Crystal record: Rb2AgSbI6 (P4/mmm)

Rb2AgSbI6 was built from Cs2AgBiI6 (P4/mmm; itself made from CsSnI3 by substitution) by replacing Bi by Sb, then replacing Cs by Rb.

Method
Structure relaxed by PBEsol in the program GPAW. Relaxed separately: the machine-learned potential PET-MAD-S 1.6 and LAK (VASP).

Computing times, on virtual CPUs of a shared server
Method | k-points | One run
PBEsol (GPAW) | 5×5×2 | 2.7 min on 2 CPUs
LAK (VASP) | 5×5×2 | not given
PBE0 (VASP) | 3×3×1 | not given
PET-MAD-S 1.6 | n/a | under 1 s on 1 CPU
One run is the wall time to compute the 10-atom cell from scratch, at fixed geometry with those k-points, plus any analysis of its bands, orbitals and charges, which differs between methods.

A machine-learned potential finds that this structure, once disturbed, distorts and gains at least 29 meV per atom. The formation energy's elemental references include the I2 molecule.

Structure
The crystal is tetragonal (P4/mmm). Its primitive cell in extended XYZ format, in Å:
10
Lattice="0 0 5.8829 -5.8829 0 0 0 -12.0505 0" pbc="T T T"
Ag 0 0 0
I 0 -3.047 0
I -2.941 0 0
I 0 0 2.941
I 0 -9.004 0
I -2.941 -6.025 0
I 0 -6.025 2.941
Rb -2.941 -2.383 2.941
Rb -2.941 -9.667 2.941
Sb 0 -6.025 0

Ag has 6 I at 2.94 to 3.05 Å; Sb has 6 I at 2.94 to 2.98 Å.

Stability
At 0 K, PET-MAD-S 1.6 finds it unstable, with imaginary vibration at the zone centre (down to 26i cm⁻¹).

Properties
Property | PBEsol | PET-MAD-S 1.6 | LAK
Formation energy (eV/atom) | −0.926 | −1.023 | n/a
Volume per atom (Å³) | 41.71 | 43.52 | 46.04
Bulk modulus (GPa) | n/a | 18 | n/a

It has no band gap in PBEsol.